Relaxed structures: PNF2

In PNF2, one P atom in 8 was replaced by Ge, Mo or Sn. All runs used one cell of 32 atoms, in which the atoms and the lattice relaxed.

PNF2 (Cmc21), relaxed in r2SCAN+D3(BJ):
{"group": "Cmc2_1", "cell": {"a": 8.424, "b": 5.18, "c": 4.919}, "sites": [["F", "8b", 0.139, 0.3259, 0.9322], ["N", "4a", 0, 0.0976, 0.3125], ["P", "4a", 0, 0.143, 0.0004]]}

Ge substituting for P in PNF2 (Cmc21), 1 in 8, spin-polarized, relaxed in r2SCAN+D3(BJ):
32
Lattice="0 -5.1922 -4.9395 0 5.2431 -4.9932 8.4501 0 0" pbc="T T T"
N 0 0.509 -8.512
F 1.169 -1.67 -7.881
F 7.281 -1.67 -7.881
F 3.056 1.025 -7.661
F 5.394 1.025 -7.661
P 0 -0.714 -7.555
P 4.225 1.974 -7.297
N 0 -0.459 -6.029
N 4.225 -3.27 -5.815
N 4.225 2.121 -5.729
F 1.172 -3.532 -5.378
F 7.278 -3.532 -5.378
F 2.875 -0.794 -5.362
F 5.575 -0.794 -5.362
F 1.168 1.709 -5.357
F 7.282 1.709 -5.357
P 0 -4.489 -5.05
P 0 0.746 -5.059
F 3.052 4.34 -5.146
F 5.398 4.34 -5.146
Ge 4.225 -1.706 -4.825
P 4.225 3.388 -4.847
N 0 0.466 -3.528
N 4.225 3.143 -3.288
N 4.225 -1.949 -3.104
F 1.17 -1.722 -2.915
F 7.28 -1.722 -2.915
F 3.036 0.913 -2.818
F 5.414 0.913 -2.818
P 0 -0.77 -2.595
P 4.225 1.825 -2.489
N 0 -0.523 -1.058

Ge substituting for P in PNF2 (Cmc21), 1 in 8, spin-polarized, relaxed in rVV10:
32
Lattice="0 -5.2385 -4.9905 0 5.2633 -5.0168 8.4767 0 0" pbc="T T T"
N 0 0.517 -8.527
F 1.189 -1.703 -7.908
F 7.288 -1.703 -7.908
F 3.044 0.996 -7.781
F 5.432 0.996 -7.781
P 0 -0.729 -7.573
P 4.238 1.936 -7.39
N 0 -0.483 -6.028
N 4.238 -3.327 -5.882
N 4.238 2.092 -5.815
F 1.191 -3.534 -5.393
F 7.286 -3.534 -5.393
F 2.866 -0.747 -5.412
F 5.61 -0.747 -5.412
F 1.187 1.732 -5.378
F 7.29 1.732 -5.378
F 3.043 4.328 -5.216
F 5.433 4.328 -5.216
P 0 -4.508 -5.061
P 0 0.749 -5.066
Ge 4.238 -1.748 -4.978
P 4.238 3.367 -4.894
N 0 0.491 -3.515
N 4.238 3.113 -3.333
N 4.238 -1.965 -3.182
F 1.19 -1.734 -2.895
F 7.287 -1.734 -2.895
F 3.039 0.856 -2.875
F 5.438 0.856 -2.875
P 0 -0.757 -2.572
P 4.238 1.787 -2.479
N 0 -0.517 -1.018

Mo substituting for P in PNF2 (Cmc21), 1 in 8, spin-polarized, relaxed in r2SCAN+D3(BJ):
32
Lattice="0 -5.1633 -4.9918 0 5.1792 -5.0084 8.6093 0 0" pbc="T T T"
N 0 0.516 -8.626
F 1.172 -1.651 -7.965
F 7.438 -1.651 -7.965
P 0 -0.694 -7.653
F 3.131 0.932 -7.666
F 5.479 0.932 -7.666
P 4.305 1.853 -7.272
N 0 -0.419 -6.132
N 4.305 -3.203 -5.863
N 4.305 2.007 -5.718
F 1.172 -3.472 -5.479
F 7.437 -3.472 -5.479
F 1.17 1.722 -5.399
F 7.439 1.722 -5.399
F 2.682 -0.83 -5.261
F 5.927 -0.83 -5.261
P 0 -4.423 -5.151
F 3.132 4.23 -5.202
F 5.477 4.23 -5.202
P 0 0.752 -5.124
Mo 4.305 -1.643 -4.905
P 4.305 3.298 -4.841
N 0 0.44 -3.601
N 4.305 3.091 -3.295
N 4.305 -1.994 -3.109
F 1.171 -1.727 -2.928
F 7.438 -1.727 -2.928
F 3.128 0.867 -2.827
F 5.482 0.867 -2.827
P 0 -0.766 -2.632
P 4.305 1.79 -2.437
N 0 -0.489 -1.103

Mo substituting for P in PNF2 (Cmc21), 1 in 8, spin-polarized, relaxed in rVV10:
32
Lattice="0 -5.1884 -5.0342 0 5.2126 -5.0594 8.6432 0 0" pbc="T T T"
N 0 0.545 -8.686
F 1.191 -1.658 -8.024
F 7.452 -1.658 -8.024
F 3.127 0.908 -7.752
F 5.516 0.908 -7.752
P 0 -0.68 -7.707
P 4.322 1.852 -7.357
N 0 -0.411 -6.168
N 4.322 -3.229 -5.927
N 4.322 2.005 -5.786
F 1.192 -3.463 -5.511
F 7.451 -3.463 -5.511
F 1.189 1.767 -5.437
F 7.454 1.767 -5.437
F 2.678 -0.827 -5.329
F 5.965 -0.827 -5.329
F 3.129 4.264 -5.266
F 5.514 4.264 -5.266
P 0 -4.434 -5.178
P 0 0.776 -5.156
Mo 4.322 -1.647 -4.966
P 4.322 3.311 -4.902
N 0 0.474 -3.614
N 4.322 3.104 -3.339
N 4.322 -2.017 -3.155
F 1.191 -1.733 -2.949
F 7.452 -1.733 -2.949
F 3.125 0.842 -2.872
F 5.519 0.842 -2.872
P 0 -0.752 -2.645
P 4.322 1.787 -2.475
N 0 -0.49 -1.095

Sn substituting for P in PNF2 (Cmc21), 1 in 8, spin-polarized, relaxed in r2SCAN+D3(BJ):
32
Lattice="0 -5.2119 -4.9713 0 5.3269 -5.0933 8.4927 0 0" pbc="T T T"
N 0 0.544 -8.747
F 1.169 -1.599 -8.019
F 7.324 -1.599 -8.019
P 0 -0.631 -7.731
F 3.08 1.103 -7.656
F 5.412 1.103 -7.656
P 4.246 2.044 -7.254
N 0 -0.318 -6.221
N 4.246 -3.448 -5.884
N 4.246 2.134 -5.676
F 1.173 -3.542 -5.483
F 7.32 -3.542 -5.483
F 2.753 -0.689 -5.449
F 5.739 -0.689 -5.449
F 1.167 1.81 -5.446
F 7.326 1.81 -5.446
P 0 -4.51 -5.177
P 0 0.833 -5.193
F 3.073 4.359 -5.085
F 5.419 4.359 -5.085
Sn 4.246 -1.683 -4.812
P 4.246 3.406 -4.797
N 0 0.494 -3.673
N 4.246 3.136 -3.236
F 1.169 -1.691 -3.047
F 7.324 -1.691 -3.047
N 4.246 -1.919 -2.887
F 3.056 0.875 -2.926
F 5.436 0.875 -2.926
P 0 -0.733 -2.732
P 4.246 1.763 -2.527
N 0 -0.49 -1.194

Sn substituting for P in PNF2 (Cmc21), 1 in 8, spin-polarized, relaxed in rVV10:
32
Lattice="0 -5.2726 -5.0136 0 5.3578 -5.1039 8.5288 0 0" pbc="T T T"
N 0 0.579 -8.717
F 1.188 -1.616 -8.03
F 7.341 -1.616 -8.03
F 3.072 1.068 -7.773
F 5.457 1.068 -7.773
P 0 -0.634 -7.721
P 4.264 2.001 -7.347
N 0 -0.348 -6.187
N 4.264 -3.554 -5.941
N 4.264 2.106 -5.764
F 1.191 -3.535 -5.474
F 7.338 -3.535 -5.474
F 2.755 -0.653 -5.512
F 5.773 -0.653 -5.512
F 1.185 1.837 -5.454
F 7.344 1.837 -5.454
P 0 -4.519 -5.158
P 0 0.84 -5.177
F 3.07 4.344 -5.14
F 5.459 4.344 -5.14
Sn 4.264 -1.756 -4.994
P 4.264 3.379 -4.837
N 0 0.536 -3.633
N 4.264 3.085 -3.277
N 4.264 -1.961 -2.992
F 1.19 -1.685 -3
F 7.339 -1.685 -3
F 3.064 0.795 -2.992
F 5.465 0.795 -2.992
P 0 -0.704 -2.683
P 4.264 1.694 -2.519
N 0 -0.466 -1.128
